Relaxed structures from a DFT study of Zr on Al's site in Al2O3 (R-3c)

They can include metastable forms and reference structures, such as a clean host or a free molecule. Learned potentials proposed many of the starting structures, and made any amorphous part.

A periodic cell (Al31O48Zr, charge -3, net moment 2 μB), relaxed in DD-RSH-CAM:
80
Lattice="-4.7595 -8.2436 0 -9.5189 0 0 -4.7595 -2.7479 -8.6638" pbc="T T T"
Al -9.527 -8.165 -8.461
Al -7.183 -4.14 -8.462
Al -14.283 -8.252 -8.444
Al -11.973 -4.094 -8.379
O -8.423 -9.296 -7.652
O -6.734 -2.591 -7.659
O -13.43 -9.585 -7.601
O -15.863 -8.305 -7.6
O -11.169 -8.344 -7.594
O -13.549 -6.925 -7.561
O -8.788 -6.701 -7.611
O -10.954 -5.504 -7.605
O -6.242 -5.521 -7.596
O -8.827 -4.228 -7.611
O -11.133 -2.598 -7.605
O -13.361 -4.727 -7.409
Zr -4.689 -2.836 -7.004
Al -7.145 -6.881 -6.76
Al -9.51 -2.729 -6.754
Al -11.909 -6.875 -6.747
Al -16.638 -9.597 -6.273
Al -11.92 -9.619 -6.267
Al -9.522 -5.494 -6.299
Al -14.259 -5.6 -6.153
O -7.894 -8.112 -5.457
O -10.419 -6.869 -5.455
O -14.994 -9.741 -5.425
O -10.302 -9.707 -5.372
O -12.614 -8.148 -5.414
O -15.233 -6.903 -5.413
O -12.563 -5.653 -5.371
O -7.881 -5.609 -5.434
O -10.236 -4.025 -5.434
O -8.065 -2.784 -5.447
O -5.503 -4.137 -5.315
O -12.7 -2.728 -5.331
Al -9.533 -8.247 -4.605
Al -11.868 -4.131 -4.56
Al -7.144 -4.144 -4.57
Al -14.28 -8.258 -4.401
Al -4.753 -2.759 -4.154
Al -11.904 -6.871 -4.109
Al -7.152 -6.885 -4.119
Al -9.508 -2.742 -4.122
O -6.307 -8.258 -3.369
O -13.541 -6.9 -3.383
O -10.933 -8.227 -3.306
O -8.801 -6.961 -3.281
O -11.143 -5.378 -3.259
O -8.594 -4.127 -3.268
O -3.83 -4.115 -3.265
O -11.152 -2.884 -3.255
O -6.414 -2.861 -3.256
O -8.745 -1.33 -3.341
O -4.041 -1.261 -3.283
O -6.438 -5.396 -3.238
Al -4.742 -5.56 -2.461
Al -7.174 -1.324 -2.462
Al -2.359 -1.326 -2.48
Al -9.514 -5.485 -2.417
Al -9.539 -8.245 -1.974
Al -11.905 -4.079 -1.949
Al -7.13 -4.094 -1.948
O -12.444 -8.172 -1.336
O -7.911 -8.336 -1.161
O -12.818 -5.439 -1.154
O -10.571 -1.479 -1.167
O -10.219 -6.726 -1.116
O -5.517 -6.695 -1.091
O -8.061 -5.474 -1.114
O -10.243 -4.228 -1.094
O -5.504 -4.206 -1.094
O -7.886 -2.604 -1.1
O -3.169 -2.634 -1.103
O -5.697 -1.36 -1.111
Al -14.186 -8.324 -0.939
Al -7.205 -6.858 -0.257
Al -11.868 -6.793 -0.27
Al -4.798 -2.712 -0.266
Al -9.515 -2.77 -0.163

A periodic cell (Al31O48Zr, charge -1), relaxed in DD-RSH-CAM:
80
Lattice="-4.7595 -8.2436 0 -9.5189 0 0 -4.7595 -2.7479 -8.6638" pbc="T T T"
Al -9.522 -8.155 -8.478
Al -11.82 -4.163 -8.479
Al -7.215 -4.17 -8.479
Al -14.278 -8.244 -8.438
O -13.418 -9.587 -7.587
O -8.452 -9.364 -7.6
O -11.166 -8.371 -7.587
O -15.872 -8.314 -7.588
O -13.544 -6.828 -7.587
O -8.773 -6.717 -7.614
O -10.95 -5.531 -7.614
O -6.203 -5.485 -7.588
O -13.401 -4.486 -7.6
O -8.833 -4.237 -7.613
O -11.185 -2.628 -7.589
O -6.701 -2.636 -7.601
Zr -4.76 -2.75 -6.967
Al -11.89 -6.883 -6.742
Al -7.131 -6.857 -6.742
Al -9.534 -2.748 -6.742
Al -9.519 -5.496 -6.289
Al -16.59 -9.551 -6.225
Al -11.99 -9.592 -6.224
Al -14.255 -5.589 -6.224
O -14.982 -9.735 -5.418
O -10.332 -9.682 -5.379
O -12.637 -8.109 -5.418
O -7.891 -8.101 -5.44
O -15.217 -6.89 -5.418
O -10.435 -6.863 -5.442
O -12.588 -5.605 -5.44
O -7.877 -5.607 -5.442
O -5.488 -4.111 -5.38
O -10.245 -4.02 -5.443
O -8.077 -2.783 -5.44
O -12.735 -2.699 -5.381
Al -9.537 -8.229 -4.584
Al -11.877 -4.113 -4.584
Al -7.142 -4.146 -4.584
Al -14.278 -8.243 -4.385
Al -11.907 -6.855 -4.111
Al -7.147 -6.885 -4.112
Al -9.502 -2.747 -4.111
Al -4.759 -2.748 -4.131
O -6.291 -8.25 -3.338
O -10.971 -8.225 -3.259
O -8.805 -6.974 -3.271
O -13.518 -6.912 -3.339
O -11.156 -5.372 -3.271
O -6.43 -5.388 -3.259
O -8.594 -4.139 -3.272
O -3.829 -4.115 -3.28
O -11.156 -2.873 -3.258
O -6.408 -2.869 -3.279
O -8.747 -1.323 -3.338
O -4.04 -1.258 -3.279
Al -4.747 -5.547 -2.479
Al -7.189 -1.359 -2.48
Al -2.341 -1.338 -2.479
Al -9.518 -5.496 -2.428
Al -9.527 -8.256 -1.966
Al -11.905 -4.11 -1.966
Al -7.125 -4.122 -1.966
O -7.88 -8.36 -1.133
O -12.505 -8.347 -1.105
O -10.23 -6.754 -1.102
O -5.557 -6.66 -1.103
O -12.817 -5.484 -1.134
O -8.074 -5.484 -1.102
O -10.252 -4.252 -1.102
O -5.483 -4.214 -1.108
O -7.86 -2.647 -1.134
O -3.129 -2.645 -1.108
O -10.494 -1.483 -1.103
O -5.665 -1.39 -1.108
Al -14.277 -8.244 -0.953
Al -4.759 -2.748 -0.277
Al -7.221 -6.854 -0.24
Al -11.844 -6.807 -0.239
Al -9.491 -2.828 -0.239

A periodic cell (Al31O48Zr, charge -3), relaxed in DD-RSH-CAM:
80
Lattice="-4.7595 -8.2436 0 -9.5189 0 0 -4.7595 -2.7479 -8.6638" pbc="T T T"
Al -9.524 -8.142 -8.476
Al -7.217 -4.175 -8.486
Al -14.282 -8.306 -8.441
Al -12.049 -4.031 -8.181
O -6.658 -2.638 -7.683
O -13.353 -9.599 -7.598
O -8.458 -9.305 -7.621
O -11.145 -8.363 -7.593
O -15.876 -8.298 -7.601
O -13.541 -6.967 -7.582
O -8.83 -6.687 -7.608
O -11.007 -5.472 -7.579
O -6.325 -5.544 -7.62
O -8.837 -4.228 -7.614
O -10.989 -2.505 -7.601
O -13.602 -4.768 -7.424
Zr -4.624 -2.847 -6.999
Al -7.179 -6.881 -6.767
Al -11.915 -6.9 -6.749
Al -9.45 -2.72 -6.739
Al -16.559 -9.584 -6.284
Al -11.887 -9.625 -6.27
Al -9.529 -5.486 -6.29
Al -14.287 -5.635 -6.093
O -7.886 -8.114 -5.458
O -10.42 -6.865 -5.457
O -8.033 -2.788 -5.454
O -14.949 -9.725 -5.402
O -10.267 -9.717 -5.392
O -12.596 -8.148 -5.421
O -15.255 -6.927 -5.414
O -12.561 -5.63 -5.411
O -7.886 -5.606 -5.428
O -10.223 -4.012 -5.421
O -5.491 -4.128 -5.315
O -12.666 -2.703 -5.34
Al -9.521 -8.246 -4.61
Al -11.858 -4.123 -4.559
Al -7.136 -4.145 -4.557
Al -14.269 -8.266 -4.385
Al -11.897 -6.876 -4.114
Al -7.149 -6.892 -4.117
Al -9.498 -2.739 -4.106
Al -4.753 -2.745 -4.14
O -13.561 -6.853 -3.455
O -6.295 -8.257 -3.349
O -10.914 -8.233 -3.332
O -8.794 -6.964 -3.286
O -11.152 -5.379 -3.27
O -8.596 -4.129 -3.267
O -3.828 -4.108 -3.27
O -6.414 -2.858 -3.252
O -8.731 -1.331 -3.339
O -4.023 -1.261 -3.287
O -6.437 -5.393 -3.242
O -11.144 -2.876 -3.237
Al -4.749 -5.565 -2.469
Al -2.342 -1.325 -2.466
Al -9.517 -5.495 -2.421
Al -7.181 -1.304 -2.411
Al -9.537 -8.251 -1.987
Al -11.924 -4.084 -1.949
Al -7.149 -4.079 -1.938
O -12.5 -8.041 -1.495
O -7.901 -8.348 -1.165
O -10.213 -6.735 -1.123
O -5.511 -6.695 -1.096
O -8.058 -5.492 -1.123
O -12.838 -5.428 -1.139
O -10.263 -4.26 -1.112
O -5.525 -4.191 -1.085
O -7.924 -2.613 -1.095
O -3.186 -2.627 -1.118
O -10.532 -1.485 -1.105
O -5.713 -1.334 -1.135
Al -14.143 -8.315 -0.915
Al -7.183 -6.875 -0.27
Al -11.881 -6.843 -0.276
Al -4.849 -2.679 -0.275
Al -9.544 -2.867 -0.184
